Relaxed structures: Ca2MnGe2

One point defect at a time was put into Ca2MnGe2: Ca vacancy (5-fold site); H interstitial. The perfect cell has 30 atoms. Its lattice was held, and the atoms relaxed.

Ca2MnGe2 (C2/m), spin-polarized, relaxed in PBEsol:
{"group": "C2/m", "cell": {"a": 10.957, "b": 4.315, "c": 10.364, "beta": 119.75}, "sites": [["Ca", "4i", 0.0064, 0, 0.6755], ["Ca", "4i", 0.1857, 0, 0.1063], ["Ge", "4i", 0.0043, 0.5, 0.8763], ["Ge", "4i", 0.1438, 0.5, 0.5629], ["Mn", "4i", 0.2221, 0.5, 0.3762]]}

Ca2MnGe2 (C2/m), spin-polarized, relaxed in r2SCAN:
{"group": "C2/m", "cell": {"a": 11.095, "b": 4.427, "c": 10.523, "beta": 119.56}, "sites": [["Ca", "4i", 0.0072, 0, 0.1788], ["Ca", "4i", 0.1813, 0, 0.6036], ["Ge", "4i", 0.0116, 0.5, 0.3811], ["Ge", "4i", 0.1369, 0.5, 0.0637], ["Mn", "4i", 0.2208, 0.5, 0.8744]]}

A neutral Ca vacancy (5-fold site) in Ca2MnGe2 (C2/m), 30-atom cell, spin-polarized, relaxed in PBEsol:
29
Lattice="5.4785 6.4721 -0.0361 -5.4785 6.4721 0.0361 -5.0832 0 9.0323" pbc="T T T"
Ge 1.227 2.168 0.57
Ge 1.249 6.472 0.562
Ge 1.227 10.776 0.57
Mn 2.415 4.311 1.082
Mn -3.075 6.472 1.14
Mn 2.415 8.633 1.082
Ca -0.809 4.334 1.58
Ca -6.318 6.472 1.639
Ca -0.809 8.61 1.58
Ge -1.924 2.236 3.383
Ge -1.836 6.472 3.387
Ge -1.924 10.708 3.383
Ca -4.097 4.413 3.613
Ca 1.55 6.472 3.583
Ca -4.097 8.531 3.613
Ca -1.005 4.287 5.453
Ca -1.005 8.657 5.453
Ge -3.204 2.206 5.623
Ge -3.204 10.738 5.623
Ge -3.011 6.472 5.672
Ca -4.325 4.396 7.4
Ca 1.259 6.472 7.387
Ca -4.325 8.548 7.4
Mn -1.998 6.472 7.933
Mn -7.531 4.285 7.953
Mn -7.531 8.66 7.953
Ge -6.403 6.472 8.405
Ge -6.317 2.157 8.481
Ge -6.317 10.787 8.481

A neutral Ca vacancy (5-fold site) in Ca2MnGe2 (C2/m), 30-atom cell, spin-polarized, relaxed in r2SCAN:
29
Lattice="5.5473 6.6411 -0.0315 -5.5473 6.6411 0.0315 -5.1385 0 9.183" pbc="T T T"
Ge 1.181 2.221 0.576
Ge 1.201 6.641 0.567
Ge 1.181 11.061 0.576
Mn 2.44 4.419 1.135
Mn 2.44 8.863 1.135
Mn -3.114 6.641 1.189
Ca -0.828 4.443 1.634
Ca -0.828 8.839 1.634
Ca -6.41 6.641 1.675
Ge -1.902 2.286 3.501
Ge -1.802 6.641 3.501
Ge -1.902 10.996 3.501
Ca -4.14 4.529 3.68
Ca 1.608 6.641 3.669
Ca -4.14 8.753 3.68
Ca -1.038 4.399 5.537
Ca -1.038 8.883 5.537
Ge -3.322 2.297 5.656
Ge -3.099 6.641 5.698
Ge -3.322 10.986 5.656
Ca -4.363 4.524 7.498
Ca 1.309 6.641 7.483
Ca -4.363 8.758 7.498
Mn -7.606 4.409 8.035
Mn -1.997 6.641 8.027
Mn -7.606 8.873 8.035
Ge -6.318 2.219 8.621
Ge -6.38 6.641 8.604
Ge -6.318 11.063 8.621

A neutral H interstitial in Ca2MnGe2 (C2/m), 30-atom cell, spin-polarized, relaxed in PBEsol:
31
Lattice="5.4785 6.4721 -0.0361 -5.4785 6.4721 0.0361 -5.0832 0 9.0323" pbc="T T T"
Ge 1.384 2.157 0.524
Ge 1.32 6.473 0.589
Ge 1.32 10.786 0.589
Mn 2.488 4.327 1.132
Mn 2.489 8.629 1.123
Mn -2.991 6.46 1.168
Ca -0.751 4.293 1.624
Ca -0.752 8.629 1.619
Ca -6.229 6.494 1.66
Ge -1.852 2.157 3.428
Ge -1.8 6.461 3.427
Ge -1.8 10.798 3.427
Ca -3.988 4.328 3.604
Ca 1.491 6.459 3.568
Ca -3.955 8.629 3.587
Ca -0.993 4.256 5.514
Ca -0.991 8.629 5.488
Ge -3.253 2.157 5.643
Ca -6.472 6.531 5.55
Ge -3.138 6.469 5.666
Ge -3.138 10.79 5.666
H -6.285 8.629 6.585
Ca -4.192 4.32 7.474
Ca -9.67 6.467 7.51
Ca -4.201 8.629 7.476
Mn -1.953 6.483 7.93
Mn -7.338 8.629 7.882
Mn -7.431 4.304 7.966
Ge -6.248 2.157 8.504
Ge -6.268 6.449 8.54
Ge -6.268 10.81 8.54

A neutral H interstitial in Ca2MnGe2 (C2/m), 30-atom cell, spin-polarized, relaxed in r2SCAN:
31
Lattice="5.5473 6.6411 -0.0315 -5.5473 6.6411 0.0315 -5.1385 0 9.183" pbc="T T T"
Ge 1.309 2.214 0.573
Ge 1.254 6.642 0.604
Ge 1.254 11.067 0.604
Mn 2.509 4.448 1.201
Mn -3.038 6.621 1.233
Mn 2.5 8.855 1.153
Ca -0.778 4.404 1.68
Ca -6.326 6.665 1.711
Ca -0.783 8.855 1.678
Ge -1.868 2.214 3.506
Ge -1.774 6.617 3.547
Ge -1.774 11.093 3.547
Ca -4.025 4.447 3.683
Ca 1.522 6.621 3.651
Ca -4.001 8.855 3.719
Ge -3.388 2.214 5.641
Ca -1.004 4.302 5.607
Ca -6.552 6.767 5.638
Ca -1.014 8.855 5.567
Ge -3.189 6.622 5.727
Ge -3.189 11.088 5.727
H -6.16 8.855 6.493
Ca -4.232 4.425 7.578
Ca -9.779 6.644 7.61
Ca -4.258 8.855 7.559
Mn -7.425 8.855 7.957
Mn -7.515 4.422 8.088
Mn -1.968 6.647 8.056
Ge -6.248 2.214 8.644
Ge -6.27 6.604 8.698
Ge -6.27 11.105 8.698
